Relaxed structures: SnGeTe2

The amount of Bi in SnGeTe2 was varied, by putting it in place of one Sn atom in cells of 32 and 16 atoms. In each cell the atoms and the lattice relaxed.

Bi substituting for Sn in SnGeTe2 (Pmn21), 12.5% Bi, relaxed in rVV10:
32
Lattice="9.3922 0 0.0082 4.6961 8.766 0.0041 0.0104 0 12.3243" pbc="T T T"
Te 4.534 2.187 1.348
Te 9.275 2.189 1.369
Te 4.579 6.577 1.365
Te 9.23 6.579 1.352
Bi 1.997 0 1.633
Sn 6.641 0 1.706
Sn 6.671 4.403 1.683
Sn 11.367 4.363 1.687
Ge 2.835 2.185 4.712
Ge 7.559 2.188 4.702
Ge 7.531 6.581 4.716
Ge 12.256 6.578 4.706
Te 0.037 0 4.863
Te 4.691 0 4.875
Te 4.704 4.376 4.86
Te 9.4 4.39 4.864
Te 2.356 2.189 7.489
Te 7.056 2.188 7.474
Te 7.052 6.577 7.493
Te 11.752 6.578 7.478
Ge 5.199 4.379 7.634
Ge 9.895 4.387 7.638
Ge 0.5 0 7.656
Ge 5.191 0 7.652
Sn 4.357 2.206 10.627
Sn 9.029 2.18 10.633
Sn 4.332 6.585 10.629
Sn 9.053 6.56 10.632
Te 2.234 0 10.901
Te 6.925 0 11.011
Te 6.931 4.372 10.989
Te 11.627 4.394 10.993

Bi substituting for Sn in SnGeTe2 (Pmn21), 25% Bi, relaxed in rVV10:
16
Lattice="-4.7151 -4.3648 -0.0111 -4.7151 4.3648 -0.0111 -0.0281 0 -12.3093" pbc="T T T"
Te -4.906 -2.096 -10.994
Te -4.906 2.096 -10.994
Bi -7.59 0 -10.577
Sn -2.691 0 -10.639
Ge -6.576 -2.168 -7.648
Ge -6.576 2.168 -7.648
Te -9.426 0 -7.475
Te -4.72 0 -7.445
Te -7.076 -2.186 -4.865
Te -7.076 2.186 -4.865
Ge -8.917 0 -4.669
Ge -4.233 0 -4.67
Sn -5.075 -2.178 -1.757
Sn -5.075 2.178 -1.757
Te -7.233 0 -1.357
Te -2.449 0 -1.338
